Relaxed structures: HfTi4C2N3

In HfTi4C2N3, one C atom in 8 (next to 6 Ti) was replaced by P or S. All runs used one cell of 40 atoms, in which the atoms and the lattice relaxed.

HfTi4C2N3 (R3m), relaxed in HISS:
{"group": "R3m", "cell": {"a": 3.044, "c": 37.232}, "sites": [["C", "3a", 0, 0, 0.2968], ["C", "3a", 0, 0, 0.4999], ["Hf", "3a", 0, 0, 0.9998], ["N", "3a", 0, 0, 0.1005], ["N", "3a", 0, 0, 0.704], ["N", "3a", 0, 0, 0.8983], ["Ti", "3a", 0, 0, 0.1984], ["Ti", "3a", 0, 0, 0.4029], ["Ti", "3a", 0, 0, 0.5984], ["Ti", "3a", 0, 0, 0.8008]]}

P substituting for C (next to 6 Ti) in HfTi4C2N3 (R3m), 1 in 8, relaxed in r2SCAN:
{"group": "R3m", "cell": {"a": 6.198, "c": 37.737}, "sites": [["C", "3a", 0, 0, 0.702], ["C", "9b", 0.167, 0.3339, 0.8333], ["C", "9b", 0.1672, 0.3343, 0.0355], ["Hf", "3a", 0, 0, 0.0002], ["Hf", "9b", 0.1668, 0.3336, 0.3335], ["N", "3a", 0, 0, 0.0999], ["N", "3a", 0, 0, 0.2971], ["N", "3a", 0, 0, 0.9014], ["N", "9b", 0.001, 0.5005, 0.2972], ["N", "9b", 0.0019, 0.5009, 0.9005], ["N", "9b", 0.1676, 0.3352, 0.4339], ["P", "3a", 0, 0, 0.5006], ["Ti", "3a", 0, 0, 0.1995], ["Ti", "3a", 0, 0, 0.4011], ["Ti", "3a", 0, 0, 0.5976], ["Ti", "3a", 0, 0, 0.801], ["Ti", "9b", 0.0013, 0.5007, 0.5978], ["Ti", "9b", 0.0028, 0.5014, 0.4009], ["Ti", "9b", 0.0203, 0.5102, 0.7986], ["Ti", "9b", 0.1786, 0.3571, 0.5352]]}

P substituting for C (next to 6 Ti) in HfTi4C2N3 (R3m), 1 in 8, relaxed in PBEsol:
{"group": "R3m", "cell": {"a": 6.154, "c": 37.473}, "sites": [["C", "3a", 0, 0, 0.2977], ["C", "9b", 0.0005, 0.5002, 0.5], ["C", "9b", 0.0009, 0.5005, 0.2976], ["Hf", "3a", 0, 0, 0.9999], ["Hf", "9b", 0.0003, 0.5002, 0.9999], ["N", "3a", 0, 0, 0.0986], ["N", "3a", 0, 0, 0.7031], ["N", "3a", 0, 0, 0.9003], ["N", "9b", 0.0016, 0.5008, 0.8992], ["N", "9b", 0.1673, 0.3345, 0.0363], ["N", "9b", 0.1675, 0.335, 0.4332], ["P", "3a", 0, 0, 0.4995], ["Ti", "3a", 0, 0, 0.1991], ["Ti", "3a", 0, 0, 0.4023], ["Ti", "3a", 0, 0, 0.5987], ["Ti", "3a", 0, 0, 0.8004], ["Ti", "9b", 0.0232, 0.5116, 0.7979], ["Ti", "9b", 0.1672, 0.3343, 0.7355], ["Ti", "9b", 0.1679, 0.3358, 0.9322], ["Ti", "9b", 0.1768, 0.3535, 0.535]]}

P substituting for C (next to 6 Ti) in HfTi4C2N3 (R3m), 1 in 8, relaxed in HSE06:
{"group": "R3m", "cell": {"a": 6.17, "c": 37.532}, "sites": [["C", "3a", 0, 0, 0.2976], ["C", "9b", 0.0012, 0.5006, 0.5001], ["C", "9b", 0.0012, 0.5006, 0.2975], ["Hf", "3a", 0, 0, 0.9998], ["Hf", "9b", 0.0004, 0.5002, 0.9999], ["N", "3a", 0, 0, 0.0986], ["N", "3a", 0, 0, 0.7033], ["N", "3a", 0, 0, 0.9], ["N", "9b", 0.0017, 0.5009, 0.8992], ["N", "9b", 0.1674, 0.3347, 0.0366], ["N", "9b", 0.1675, 0.3351, 0.4329], ["P", "3a", 0, 0, 0.4991], ["Ti", "3a", 0, 0, 0.1988], ["Ti", "3a", 0, 0, 0.4027], ["Ti", "3a", 0, 0, 0.5989], ["Ti", "3a", 0, 0, 0.8005], ["Ti", "9b", 0.026, 0.513, 0.7981], ["Ti", "9b", 0.1682, 0.3363, 0.9324], ["Ti", "9b", 0.1689, 0.3379, 0.7358], ["Ti", "9b", 0.1768, 0.3536, 0.5345]]}

S substituting for C (next to 6 Ti) in HfTi4C2N3 (R3m), 1 in 8, relaxed in r2SCAN:
{"group": "R3m", "cell": {"a": 6.198, "c": 37.673}, "sites": [["C", "3a", 0, 0, 0.2979], ["C", "9b", 0.0007, 0.5004, 0.5001], ["C", "9b", 0.001, 0.5005, 0.2979], ["Hf", "3a", 0, 0, 0.9998], ["Hf", "9b", 0.0003, 0.5002, 0.9998], ["N", "3a", 0, 0, 0.0983], ["N", "3a", 0, 0, 0.703], ["N", "3a", 0, 0, 0.9003], ["N", "9b", 0.0004, 0.5002, 0.8991], ["N", "9b", 0.167, 0.3339, 0.4332], ["N", "9b", 0.1674, 0.3348, 0.0362], ["S", "3a", 0, 0, 0.4992], ["Ti", "3a", 0, 0, 0.199], ["Ti", "3a", 0, 0, 0.4026], ["Ti", "3a", 0, 0, 0.5986], ["Ti", "3a", 0, 0, 0.8006], ["Ti", "9b", 0.029, 0.5145, 0.798], ["Ti", "9b", 0.1676, 0.3352, 0.9323], ["Ti", "9b", 0.1682, 0.3365, 0.7356], ["Ti", "9b", 0.1788, 0.3577, 0.5349]]}

S substituting for C (next to 6 Ti) in HfTi4C2N3 (R3m), 1 in 8, relaxed in PBEsol:
{"group": "R3m", "cell": {"a": 6.154, "c": 37.398}, "sites": [["C", "3a", 0, 0, 0.2976], ["C", "9b", 0.0006, 0.5003, 0.5], ["C", "9b", 0.001, 0.5005, 0.2976], ["Hf", "3a", 0, 0, 0.9999], ["Hf", "9b", 0.0004, 0.5002, 0.9999], ["N", "3a", 0, 0, 0.0984], ["N", "3a", 0, 0, 0.7033], ["N", "3a", 0, 0, 0.9004], ["N", "9b", 0.0002, 0.5001, 0.8989], ["N", "9b", 0.1669, 0.3338, 0.4335], ["N", "9b", 0.1675, 0.3349, 0.0363], ["S", "3a", 0, 0, 0.4992], ["Ti", "3a", 0, 0, 0.1991], ["Ti", "3a", 0, 0, 0.4026], ["Ti", "3a", 0, 0, 0.5984], ["Ti", "3a", 0, 0, 0.8004], ["Ti", "9b", 0.0278, 0.5139, 0.7979], ["Ti", "9b", 0.1674, 0.3349, 0.9321], ["Ti", "9b", 0.1682, 0.3364, 0.7356], ["Ti", "9b", 0.1785, 0.3569, 0.535]]}

S substituting for C (next to 6 Ti) in HfTi4C2N3 (R3m), 1 in 8, relaxed in HSE06:
{"group": "R3m", "cell": {"a": 6.168, "c": 37.479}, "sites": [["C", "3a", 0, 0, 0.7025], ["C", "9b", 0.1673, 0.3346, 0.0359], ["C", "9b", 0.1673, 0.3346, 0.8332], ["Hf", "3a", 0, 0, 0.0002], ["Hf", "9b", 0.1668, 0.3336, 0.3335], ["N", "3a", 0, 0, 0.0999], ["N", "3a", 0, 0, 0.2966], ["N", "3a", 0, 0, 0.9017], ["N", "9b", 0.0003, 0.5002, 0.9], ["N", "9b", 0.002, 0.501, 0.2968], ["N", "9b", 0.1667, 0.3335, 0.4344], ["S", "3a", 0, 0, 0.5011], ["Ti", "3a", 0, 0, 0.1993], ["Ti", "3a", 0, 0, 0.4014], ["Ti", "3a", 0, 0, 0.5972], ["Ti", "3a", 0, 0, 0.8012], ["Ti", "9b", 0.0018, 0.5009, 0.4011], ["Ti", "9b", 0.0054, 0.5027, 0.5974], ["Ti", "9b", 0.0241, 0.512, 0.7985], ["Ti", "9b", 0.182, 0.3639, 0.5354]]}

S substituting for C (next to 6 Ti) in HfTi4C2N3 (R3m), 1 in 8, relaxed in HISS:
{"group": "R3m", "cell": {"a": 6.148, "c": 37.376}, "sites": [["C", "3a", 0, 0, 0.2975], ["C", "9b", 0.0013, 0.5006, 0.2974], ["C", "9b", 0.0017, 0.5008, 0.5002], ["Hf", "3a", 0, 0, 0.9997], ["Hf", "9b", 0.0002, 0.5001, 0.9997], ["N", "3a", 0, 0, 0.0981], ["N", "3a", 0, 0, 0.7034], ["N", "3a", 0, 0, 0.9], ["N", "9b", 0.0003, 0.5002, 0.8989], ["N", "9b", 0.1668, 0.3336, 0.4333], ["N", "9b", 0.1677, 0.3355, 0.0366], ["S", "3a", 0, 0, 0.4988], ["Ti", "3a", 0, 0, 0.1988], ["Ti", "3a", 0, 0, 0.4028], ["Ti", "3a", 0, 0, 0.5987], ["Ti", "3a", 0, 0, 0.8008], ["Ti", "9b", 0.0318, 0.5159, 0.7981], ["Ti", "9b", 0.1677, 0.3354, 0.9323], ["Ti", "9b", 0.1697, 0.3394, 0.736], ["Ti", "9b", 0.1788, 0.3577, 0.5346]]}
